Relaxed structures: TaPd2Cu

Films of TaPd2Cu with (110) faces were cut to different thicknesses. Each has the bulk's composition, and bare surfaces. The in-plane lattice was held at the bulk's, and all atoms relaxed.

TaPd2Cu (P4/mmm), relaxed in r2SCAN+SOC:
{"group": "P4/mmm", "cell": {"a": 2.845, "c": 7.257}, "sites": [["Cu", "1b", 0, 0, 0.5], ["Pd", "2h", 0.5, 0.5, 0.2659], ["Ta", "1a", 0, 0, 0]]}

The (110) surface of TaPd2Cu (P4/mmm), 4.0 Å film, relaxed in r2SCAN:
8
Lattice="7.2631 0 0 0 4.0216 0 0 0 14.9989" pbc="T T F"
Pd 1.815 0 6.506
Pd 5.448 0 6.506
Ta 0 2.011 6.545
Cu 3.632 2.011 6.681
Cu 3.632 0 8.318
Ta 0 0 8.453
Pd 1.815 2.011 8.493
Pd 5.448 2.011 8.493

The (110) surface of TaPd2Cu (P4/mmm), 4.0 Å film, relaxed in PBEsol:
8
Lattice="7.2231 0 0 0 3.9978 0 0 0 14.9989" pbc="T T F"
Pd 1.813 0 6.526
Pd 5.41 0 6.526
Ta 0 1.999 6.545
Cu 3.612 1.999 6.658
Cu 3.612 0 8.341
Ta 0 0 8.454
Pd 1.813 1.999 8.472
Pd 5.41 1.999 8.472

The (110) surface of TaPd2Cu (P4/mmm), 4.0 Å film, relaxed in r2SCAN+SOC:
8
Lattice="7.2567 0 0 0 4.023 0 0 0 14.9989" pbc="T T F"
Pd 1.811 0 6.507
Pd 5.446 0 6.507
Ta 0 2.011 6.541
Cu 3.628 2.011 6.681
Cu 3.628 0 8.318
Ta 0 0 8.458
Pd 1.811 2.011 8.492
Pd 5.446 2.011 8.492

The (110) surface of TaPd2Cu (P4/mmm), 6.0 Å film, relaxed in r2SCAN:
12
Lattice="7.2631 0 0 0 4.0216 0 0 0 16.9978" pbc="T T F"
Pd 1.859 0 6.498
Pd 5.404 0 6.498
Cu 3.632 2.011 6.537
Ta 0 2.011 6.605
Ta 0 0 8.499
Cu 3.632 0 8.499
Pd 1.936 2.011 8.499
Pd 5.328 2.011 8.499
Ta 0 2.011 10.393
Pd 1.859 0 10.5
Pd 5.404 0 10.5
Cu 3.632 2.011 10.461

The (110) surface of TaPd2Cu (P4/mmm), 6.0 Å film, relaxed in PBEsol:
12
Lattice="7.2231 0 0 0 3.9978 0 0 0 16.9978" pbc="T T F"
Pd 1.859 0 6.522
Pd 5.364 0 6.522
Ta 0 1.999 6.6
Cu 3.612 1.999 6.551
Ta 0 0 8.499
Cu 3.612 0 8.499
Pd 1.916 1.999 8.499
Pd 5.307 1.999 8.499
Ta 0 1.999 10.398
Cu 3.612 1.999 10.447
Pd 1.859 0 10.476
Pd 5.364 0 10.476

The (110) surface of TaPd2Cu (P4/mmm), 6.0 Å film, relaxed in r2SCAN+SOC:
12
Lattice="7.2567 0 0 0 4.023 0 0 0 16.9978" pbc="T T F"
Pd 1.856 0 6.497
Pd 5.401 0 6.497
Cu 3.628 2.011 6.538
Ta 0 2.011 6.601
Ta 0 0 8.499
Cu 3.628 0 8.499
Pd 1.934 2.011 8.499
Pd 5.323 2.011 8.499
Ta 0 2.011 10.396
Pd 1.856 0 10.5
Pd 5.401 0 10.5
Cu 3.628 2.011 10.46

The (110) surface of TaPd2Cu (P4/mmm), 8.0 Å film, relaxed in r2SCAN:
16
Lattice="7.2631 0 0 0 4.0216 0 0 0 18.9967" pbc="T T F"
Pd 1.807 0 6.468
Pd 5.456 0 6.468
Cu 3.632 2.011 6.5
Ta 0 2.011 6.671
Cu 3.632 0 8.362
Pd 1.977 2.011 8.482
Pd 5.286 2.011 8.482
Ta 0 0 8.565
Ta 0 2.011 10.432
Pd 1.977 0 10.514
Pd 5.286 0 10.514
Cu 3.632 2.011 10.635
Ta 0 0 12.326
Cu 3.632 0 12.497
Pd 1.807 2.011 12.528
Pd 5.456 2.011 12.528

The (110) surface of TaPd2Cu (P4/mmm), 8.0 Å film, relaxed in PBEsol:
16
Lattice="7.2231 0 0 0 3.9978 0 0 0 18.9967" pbc="T T F"
Pd 1.816 0 6.501
Pd 5.407 0 6.501
Cu 3.612 1.999 6.521
Ta 0 1.999 6.658
Cu 3.612 0 8.401
Pd 1.953 1.999 8.489
Pd 5.271 1.999 8.489
Ta 0 0 8.56
Ta 0 1.999 10.436
Pd 1.953 0 10.508
Pd 5.271 0 10.508
Cu 3.612 1.999 10.596
Ta 0 0 12.338
Cu 3.612 0 12.476
Pd 1.816 1.999 12.496
Pd 5.407 1.999 12.496

The (110) surface of TaPd2Cu (P4/mmm), 8.0 Å film, relaxed in r2SCAN+SOC:
16
Lattice="7.2567 0 0 0 4.023 0 0 0 18.9967" pbc="T T F"
Pd 1.803 0 6.469
Pd 5.453 0 6.469
Cu 3.628 2.011 6.5
Ta 0 2.011 6.665
Cu 3.628 0 8.363
Pd 1.974 2.011 8.482
Pd 5.283 2.011 8.482
Ta 0 0 8.564
Ta 0 2.011 10.433
Pd 1.974 0 10.515
Pd 5.283 0 10.515
Cu 3.628 2.011 10.634
Ta 0 0 12.332
Cu 3.628 0 12.497
Pd 1.803 2.011 12.528
Pd 5.453 2.011 12.528

The (110) surface of TaPd2Cu (P4/mmm), 10.0 Å film, relaxed in r2SCAN:
20
Lattice="7.2631 0 0 0 4.0216 0 0 0 20.9956" pbc="T T F"
Pd 1.804 0 6.47
Pd 5.459 0 6.47
Cu 3.632 2.011 6.522
Ta 0 2.011 6.644
Cu 3.632 0 8.369
Pd 1.943 2.011 8.472
Pd 5.32 2.011 8.472
Ta 0 0 8.55
Pd 1.987 0 10.498
Pd 5.276 0 10.498
Ta 0 2.011 10.498
Cu 3.632 2.011 10.498
Ta 0 0 12.445
Pd 1.943 2.011 12.523
Pd 5.32 2.011 12.523
Cu 3.632 0 12.627
Ta 0 2.011 14.352
Pd 1.804 0 14.526
Pd 5.459 0 14.526
Cu 3.632 2.011 14.473

The (110) surface of TaPd2Cu (P4/mmm), 10.0 Å film, relaxed in PBEsol:
20
Lattice="7.2231 0 0 0 3.9978 0 0 0 20.9956" pbc="T T F"
Pd 1.818 0 6.51
Pd 5.405 0 6.51
Cu 3.612 1.999 6.544
Ta 0 1.999 6.643
Cu 3.612 0 8.41
Ta 0 0 8.549
Pd 1.925 1.999 8.487
Pd 5.299 1.999 8.487
Pd 1.965 0 10.498
Pd 5.258 0 10.498
Ta 0 1.999 10.498
Cu 3.612 1.999 10.498
Ta 0 0 12.446
Pd 1.925 1.999 12.509
Pd 5.299 1.999 12.509
Cu 3.612 0 12.585
Ta 0 1.999 14.352
Pd 1.818 0 14.485
Pd 5.405 0 14.485
Cu 3.612 1.999 14.452

The (110) surface of TaPd2Cu (P4/mmm), 10.0 Å film, relaxed in r2SCAN+SOC:
20
Lattice="7.2567 0 0 0 4.023 0 0 0 20.9956" pbc="T T F"
Pd 1.801 0 6.469
Pd 5.456 0 6.469
Cu 3.628 2.011 6.522
Ta 0 2.011 6.638
Cu 3.628 0 8.368
Pd 1.94 2.011 8.472
Pd 5.317 2.011 8.472
Ta 0 0 8.551
Pd 1.986 0 10.498
Pd 5.271 0 10.498
Ta 0 2.011 10.498
Cu 3.628 2.011 10.498
Ta 0 0 12.445
Pd 1.94 2.011 12.524
Pd 5.317 2.011 12.524
Cu 3.628 0 12.628
Ta 0 2.011 14.358
Pd 1.801 0 14.526
Pd 5.456 0 14.526
Cu 3.628 2.011 14.474
